Relaxed structures: Ag

Shear strain was applied to pure Ag between [0001] and [11-20]. The strain is the decrease of the right angle between them, in hundredths of a radian. Only the atoms relaxed in the strained cells.

Ag (P63/mmc), +2.25% shear strain between [0001] and [11-20], relaxed in r2SCAN (our DFT code) (doubtful: the k-mesh, or the interpolation on it, may be too coarse):
{"group": "C2/c", "cell": {"a": 2.886, "b": 4.998, "c": 4.796, "beta": 91.29}, "sites": [["Ag", "4e", 0, 0.3338, 0.75]]}

Ag (P63/mmc), +2.25% shear strain between [0001] and [11-20], relaxed in PBEsol (our DFT code) (doubtful: the k-mesh, or the interpolation on it, may be too coarse):
{"group": "C2/c", "cell": {"a": 2.851, "b": 4.937, "c": 4.739, "beta": 91.29}, "sites": [["Ag", "4e", 0, 0.3337, 0.75]]}

Ag (P63/mmc), +2.25% shear strain between [0001] and [11-20], relaxed in LDA (VASP) (doubtful: the k-mesh, or the interpolation on it, may be too coarse):
{"group": "C2/c", "cell": {"a": 2.814, "b": 4.875, "c": 4.685, "beta": 91.29}, "sites": [["Ag", "4e", 0, 0.3336, 0.75]]}

Ag (P63/mmc), +2.25% shear strain between [0001] and [11-20], relaxed in mBEEF (VASP) (doubtful: the k-mesh, or the interpolation on it, may be too coarse):
{"group": "C2/c", "cell": {"a": 2.896, "b": 5.017, "c": 4.815, "beta": 91.29}, "sites": [["Ag", "4e", 0, 0.3338, 0.75]]}

Ag (P63/mmc), +2.25% shear strain between [0001] and [11-20], relaxed in r2SCAN+SOC (our DFT code) (doubtful: the k-mesh, or the interpolation on it, may be too coarse):
{"group": "C2/c", "cell": {"a": 2.885, "b": 4.997, "c": 4.793, "beta": 91.29}, "sites": [["Ag", "4e", 0, 0.3338, 0.75]]}

Ag (P63/mmc), +2.25% shear strain between [0001] and [11-20], relaxed in HSE06 (our DFT code) (doubtful: differences from other cells or methods may come from unequal k-meshes, smearings or other settings):
{"group": "C2/c", "cell": {"a": 2.948, "b": 5.106, "c": 4.732, "beta": 91.29}, "sites": [["Ag", "4e", 0, 0.3337, 0.75]]}

Ag (P63/mmc), +2.25% shear strain between [0001] and [11-20], relaxed in HSE12s (our DFT code) (doubtful: differences from other cells or methods may come from unequal k-meshes, smearings or other settings):
{"group": "C2/c", "cell": {"a": 2.955, "b": 5.117, "c": 4.752, "beta": 91.29}, "sites": [["Ag", "4e", 0, 0.3337, 0.75]]}

Ag (P63/mmc), +4.5% shear strain between [0001] and [11-20], relaxed in PBEsol (our DFT code) (doubtful: the k-mesh, or the interpolation on it, may be too coarse):
{"group": "C2/c", "cell": {"a": 2.851, "b": 4.937, "c": 4.74, "beta": 92.58}, "sites": [["Ag", "4e", 0, 0.3345, 0.75]]}

Ag (P63/mmc), +4.5% shear strain between [0001] and [11-20], relaxed in LDA (VASP) (doubtful: the k-mesh, or the interpolation on it, may be too coarse):
{"group": "C2/c", "cell": {"a": 2.815, "b": 4.875, "c": 4.686, "beta": 92.58}, "sites": [["Ag", "4e", 0, 0.3343, 0.75]]}

Ag (P63/mmc), +4.5% shear strain between [0001] and [11-20], relaxed in mBEEF (VASP) (doubtful: the k-mesh, or the interpolation on it, may be too coarse):
{"group": "C2/c", "cell": {"a": 2.897, "b": 5.017, "c": 4.816, "beta": 92.58}, "sites": [["Ag", "4e", 0, 0.3346, 0.75]]}

Ag (P63/mmc), +4.5% shear strain between [0001] and [11-20], relaxed in r2SCAN+SOC (our DFT code) (doubtful: the k-mesh, or the interpolation on it, may be too coarse):
{"group": "C2/c", "cell": {"a": 2.886, "b": 4.997, "c": 4.794, "beta": 92.58}, "sites": [["Ag", "4e", 0, 0.3347, 0.75]]}

Ag (P63/mmc), +4.5% shear strain between [0001] and [11-20], relaxed in HSE06 (our DFT code) (doubtful: differences from other cells or methods may come from unequal k-meshes, smearings or other settings):
{"group": "C2/c", "cell": {"a": 2.949, "b": 5.106, "c": 4.733, "beta": 92.58}, "sites": [["Ag", "4e", 0, 0.3348, 0.75]]}

Ag (P63/mmc), +4.5% shear strain between [0001] and [11-20], relaxed in HSE12s (our DFT code) (doubtful: differences from other cells or methods may come from unequal k-meshes, smearings or other settings):
{"group": "C2/c", "cell": {"a": 2.955, "b": 5.117, "c": 4.753, "beta": 92.58}, "sites": [["Ag", "4e", 0, 0.3347, 0.75]]}

Ag (P63/mmc), +6.75% shear strain between [0001] and [11-20], relaxed in r2SCAN (our DFT code) (doubtful: the k-mesh, or the interpolation on it, may be too coarse):
{"group": "C2/c", "cell": {"a": 2.887, "b": 4.998, "c": 4.799, "beta": 93.87}, "sites": [["Ag", "4e", 0, 0.336, 0.75]]}

Ag (P63/mmc), +6.75% shear strain between [0001] and [11-20], relaxed in PBEsol (our DFT code) (doubtful: the k-mesh, or the interpolation on it, may be too coarse):
{"group": "C2/c", "cell": {"a": 2.852, "b": 4.937, "c": 4.741, "beta": 93.87}, "sites": [["Ag", "4e", 0, 0.336, 0.75]]}

Ag (P63/mmc), +6.75% shear strain between [0001] and [11-20], relaxed in LDA (VASP) (doubtful: the k-mesh, or the interpolation on it, may be too coarse):
{"group": "C2/c", "cell": {"a": 2.816, "b": 4.875, "c": 4.688, "beta": 93.87}, "sites": [["Ag", "4e", 0, 0.3358, 0.75]]}

Ag (P63/mmc), +6.75% shear strain between [0001] and [11-20], relaxed in mBEEF (VASP) (doubtful: the k-mesh, or the interpolation on it, may be too coarse):
{"group": "C2/c", "cell": {"a": 2.898, "b": 5.017, "c": 4.818, "beta": 93.87}, "sites": [["Ag", "4e", 0, 0.3359, 0.75]]}

Ag (P63/mmc), +6.75% shear strain between [0001] and [11-20], relaxed in r2SCAN+SOC (our DFT code) (doubtful: the k-mesh, or the interpolation on it, may be too coarse):
{"group": "C2/c", "cell": {"a": 2.887, "b": 4.997, "c": 4.796, "beta": 93.87}, "sites": [["Ag", "4e", 0, 0.336, 0.75]]}

Ag (P63/mmc), +6.75% shear strain between [0001] and [11-20], relaxed in HSE06 (our DFT code) (doubtful: differences from other cells or methods may come from unequal k-meshes, smearings or other settings):
{"group": "C2/c", "cell": {"a": 2.95, "b": 5.106, "c": 4.735, "beta": 93.87}, "sites": [["Ag", "4e", 0, 0.3366, 0.75]]}

Ag (P63/mmc), +6.75% shear strain between [0001] and [11-20], relaxed in HSE12s (our DFT code) (doubtful: differences from other cells or methods may come from unequal k-meshes, smearings or other settings):
{"group": "C2/c", "cell": {"a": 2.956, "b": 5.117, "c": 4.754, "beta": 93.87}, "sites": [["Ag", "4e", 0, 0.3365, 0.75]]}
